Relaxed structures: NbTi3Si4

One point defect at a time was put into NbTi3Si4: Si vacancy (site 2 of 2); Si-on-Ti antisite (site 1 of 3); Si-on-Ti antisite (site 2 of 3). The perfect cell has 32 atoms. Its lattice was held, and the atoms relaxed.

A neutral Si vacancy (site 2 of 2) in NbTi3Si4 (Pmmm), 32-atom cell, relaxed in PBEsol (GPAW):
{"group": "Fmm2", "cell": {"a": 8.64, "b": 14.21, "c": 15.14}, "sites": [["Nb", "8b", 0.25, 0.25, 0.406], ["Nb", "8d", 0.2463, 0, 0.8935], ["Si", "4a", 0, 0, 0.0228], ["Si", "4a", 0, 0, 0.2746], ["Si", "4a", 0, 0, 0.5297], ["Si", "8c", 0, 0.2485, 0.275], ["Si", "8c", 0, 0.2499, 0.5263], ["Si", "16e", 0.2491, 0.131, 0.7733], ["Si", "16e", 0.2494, 0.1191, 0.5277], ["Ti", "8b", 0.25, 0.25, 0.1442], ["Ti", "8c", 0, 0.1233, 0.4001], ["Ti", "8c", 0, 0.1241, 0.1505], ["Ti", "8c", 0, 0.1253, 0.8955], ["Ti", "8c", 0, 0.1256, 0.6549], ["Ti", "8d", 0.2483, 0, 0.6572]]}

A neutral Si-on-Ti antisite (site 1 of 3) in NbTi3Si4 (Pmmm), 32-atom cell, relaxed in PBEsol (GPAW):
{"group": "Fmmm", "cell": {"a": 8.64, "b": 14.21, "c": 15.14}, "sites": [["Nb", "16k", 0.25, 0.125, 0.25], ["Si", "4b", 0, 0, 0.5], ["Si", "16j", 0.25, 0.25, 0.12], ["Si", "16m", 0, 0.1245, 0.1252], ["Si", "16m", 0, 0.1272, 0.3756], ["Si", "16n", 0.2234, 0, 0.1259], ["Ti", "4a", 0, 0, 0], ["Ti", "8c", 0, 0.25, 0.25], ["Ti", "8h", 0, 0.2405, 0], ["Ti", "8i", 0, 0, 0.2512], ["Ti", "16o", 0.2311, 0.1199, 0.5]]}

A neutral Si-on-Ti antisite (site 2 of 3) in NbTi3Si4 (Pmmm), 32-atom cell, relaxed in PBEsol (GPAW):
{"group": "Fmmm", "cell": {"a": 8.64, "b": 14.21, "c": 15.14}, "sites": [["Nb", "8c", 0, 0.25, 0.25], ["Nb", "8i", 0, 0, 0.2502], ["Si", "4b", 0, 0, 0.5], ["Si", "16j", 0.25, 0.25, 0.1215], ["Si", "16m", 0, 0.1243, 0.1235], ["Si", "16m", 0, 0.1254, 0.3775], ["Si", "16n", 0.2341, 0, 0.1278], ["Ti", "4a", 0, 0, 0], ["Ti", "8h", 0, 0.242, 0], ["Ti", "16k", 0.25, 0.126, 0.25], ["Ti", "16o", 0.2338, 0.1202, 0.5]]}
